Relaxed structures: BaMnCoP2

Films of BaMnCoP2 with (100) faces were cut to different thicknesses. Each has the bulk's composition, and bare surfaces. The in-plane lattice was held at the bulk's, and all atoms relaxed.

BaMnCoP2 (I-4m2), relaxed in r2SCAN:
{"group": "I-4m2", "cell": {"a": 3.801, "c": 12.416}, "sites": [["Ba", "2a", 0, 0, 0], ["Co", "2d", 0, 0.5, 0.75], ["Mn", "2c", 0, 0.5, 0.25], ["P", "4e", 0, 0, 0.339]]}

The (100) surface of BaMnCoP2 (I-4m2), 3.8 Å film, spin-polarized, relaxed in PBEsol:
10
Lattice="3.7778 0 0 0 12.1545 0 0 0 14.8889" pbc="T T F"
P 1.889 1.932 5.154
Mn 0 3.096 5.47
Co 1.889 3.114 7.023
Ba 0 0.255 7.16
P 1.889 9.835 7.172
P 0 3.758 7.717
Ba 1.889 6.332 7.729
Co 0 9.191 7.866
Mn 1.889 9.174 9.419
P 0 8.009 9.735

The (100) surface of BaMnCoP2 (I-4m2), 5.7 Å film, spin-polarized, relaxed in r2SCAN (doubtful):
15
Lattice="3.8009 0 0 0 12.4163 0 0 0 16.7777" pbc="T T F"
P 1.9 9.934 6.102
Ba 1.9 6.532 6.262
P 1.9 1.989 6.582
Mn 0 3.196 6.595
Co 0 9.182 6.653
Co 1.9 3.396 8.389
P 0 4.654 8.389
P 0 7.943 8.389
Mn 1.9 9.307 8.389
Ba 0 12.367 8.389
Co 0 9.182 10.125
P 1.9 1.989 10.195
Mn 0 3.196 10.182
Ba 1.9 6.532 10.516
P 1.9 9.934 10.676

The (100) surface of BaMnCoP2 (I-4m2), 5.7 Å film, spin-polarized, relaxed in PBEsol:
15
Lattice="3.7778 0 0 0 12.1545 0 0 0 16.7777" pbc="T T F"
Ba 1.889 6.309 6.171
P 1.889 9.765 6.403
P 1.889 2.056 6.723
Co 0 8.858 6.666
Mn 0 3.216 6.788
Co 1.889 3.602 8.389
P 0 4.805 8.389
P 0 7.633 8.389
Mn 1.889 8.77 8.389
Ba 0 12.018 8.389
Mn 0 3.216 9.99
P 1.889 2.056 10.055
Co 0 8.858 10.112
P 1.889 9.765 10.375
Ba 1.889 6.309 10.607

The (100) surface of BaMnCoP2 (I-4m2), 7.6 Å film, spin-polarized, relaxed in r2SCAN (doubtful):
20
Lattice="3.8009 0 0 0 12.4163 0 0 0 18.6666" pbc="T T F"
P 1.9 1.991 6.057
Mn 0 3.196 6.175
P 1.9 9.862 6.505
Ba 1.9 6.648 6.557
Co 0 9.101 7.09
Ba 0 12.336 7.696
Co 1.9 3.278 7.971
P 0 4.529 8.058
Mn 1.9 9.322 8.807
P 0 8.026 8.976
P 1.9 1.818 9.691
Mn 0 3.114 9.86
P 1.9 10.737 10.609
Co 0 9.486 10.696
Ba 1.9 6.128 10.97
Co 1.9 2.893 11.577
Ba 0 0.44 12.11
P 0 3.654 12.161
Mn 1.9 9.404 12.492
P 0 8.2 12.61

The (100) surface of BaMnCoP2 (I-4m2), 7.6 Å film, spin-polarized, relaxed in PBEsol:
20
Lattice="3.7778 0 0 0 12.1545 0 0 0 18.6666" pbc="T T F"
P 1.889 2.163 6.237
Mn 0 3.242 6.514
Ba 1.889 6.364 6.556
P 1.889 9.658 6.553
Co 0 8.777 6.972
Ba 0 12.074 7.761
Co 1.889 3.274 8.189
P 0 4.45 8.406
Mn 1.889 8.995 8.689
P 0 7.853 8.893
P 1.889 1.775 9.774
Mn 0 2.918 9.977
P 1.889 10.527 10.261
Co 0 9.351 10.478
Ba 1.889 5.997 10.906
Co 1.889 2.7 11.694
Ba 0 0.287 12.11
P 0 3.581 12.113
Mn 1.889 9.319 12.152
P 0 8.24 12.43
